Relaxed structures: Ti2CrIr2CuGa2

The Cu and Ir atoms of Ti2CrIr2CuGa2 were arranged in different patterns on the sites that they share. All patterns used one cell of 16 atoms with 6 of these sites, and the atoms and the lattice relaxed.

Ti2CrIr2CuGa2 (P-4m2), P-4m2 order with 100% unlike pairs, spin-polarized, relaxed in r2SCAN (VASP):
{"group": "P-4m2", "cell": {"a": 4.288, "c": 6.095}, "sites": [["Cr", "1a", 0, 0, 0], ["Cu", "1c", 0.5, 0.5, 0.5], ["Ga", "2g", 0, 0.5, 0.2563], ["Ir", "1b", 0.5, 0.5, 0], ["Ir", "1d", 0, 0, 0.5], ["Ti", "2g", 0, 0.5, 0.7468]]}

Ti2CrIr2CuGa2 (P-4m2), P-4m2 order with 100% unlike pairs, spin-polarized, relaxed in PBEsol (VASP):
{"group": "P-4m2", "cell": {"a": 4.251, "c": 6.034}, "sites": [["Cr", "1a", 0, 0, 0], ["Cu", "1c", 0.5, 0.5, 0.5], ["Ga", "2g", 0, 0.5, 0.2512], ["Ir", "1b", 0.5, 0.5, 0], ["Ir", "1d", 0, 0, 0.5], ["Ti", "2g", 0, 0.5, 0.7549]]}

Ti2CrIr2CuGa2 (P-4m2), P-4m2 order with 67% unlike pairs, relaxed in r2SCAN (VASP):
{"group": "P-4m2", "cell": {"a": 4.328, "c": 5.911}, "sites": [["Cr", "1a", 0, 0, 0], ["Cu", "1d", 0, 0, 0.5], ["Ga", "2g", 0, 0.5, 0.2463], ["Ir", "1b", 0.5, 0.5, 0], ["Ir", "1c", 0.5, 0.5, 0.5], ["Ti", "2g", 0, 0.5, 0.7573]]}

Ti2CrIr2CuGa2 (P-4m2), P-4m2 order with 67% unlike pairs, relaxed in PBEsol (VASP):
{"group": "P-4m2", "cell": {"a": 4.307, "c": 5.874}, "sites": [["Cr", "1a", 0, 0, 0], ["Cu", "1d", 0, 0, 0.5], ["Ga", "2g", 0, 0.5, 0.2479], ["Ir", "1b", 0.5, 0.5, 0], ["Ir", "1c", 0.5, 0.5, 0.5], ["Ti", "2g", 0, 0.5, 0.7578]]}

Ti2CrIr2CuGa2 (Fmm2), spin-polarized, relaxed in PBEsol (VASP):
{"group": "Fmm2", "cell": {"a": 8.421, "b": 8.435, "c": 12.24}, "sites": [["Cr", "8b", 0.25, 0.25, 0.4997], ["Cu", "4a", 0, 0, 0.0052], ["Cu", "4a", 0, 0, 0.7452], ["Ga", "8c", 0, 0.2391, 0.8799], ["Ga", "8d", 0.2481, 0, 0.1198], ["Ir", "4a", 0, 0, 0.2515], ["Ir", "4a", 0, 0, 0.4987], ["Ir", "8b", 0.25, 0.25, 0.25], ["Ti", "8c", 0, 0.2485, 0.6226], ["Ti", "8d", 0.2495, 0, 0.3777]]}

Ti2CrIr2CuGa2 (P-4m2), P-4m2 order with 33% unlike pairs, relaxed in r2SCAN (VASP):
{"group": "P-4m2", "cell": {"a": 4.163, "c": 6.375}, "sites": [["Cr", "1a", 0, 0, 0], ["Cu", "1b", 0.5, 0.5, 0], ["Ga", "2g", 0, 0.5, 0.229], ["Ir", "1c", 0.5, 0.5, 0.5], ["Ir", "1d", 0, 0, 0.5], ["Ti", "2g", 0, 0.5, 0.7491]]}

Ti2CrIr2CuGa2 (P-4m2), P-4m2 order with 33% unlike pairs, relaxed in PBEsol (VASP):
{"group": "P-4m2", "cell": {"a": 4.126, "c": 6.379}, "sites": [["Cr", "1a", 0, 0, 0], ["Cu", "1b", 0.5, 0.5, 0], ["Ga", "2g", 0, 0.5, 0.2301], ["Ir", "1c", 0.5, 0.5, 0.5], ["Ir", "1d", 0, 0, 0.5], ["Ti", "2g", 0, 0.5, 0.75]]}
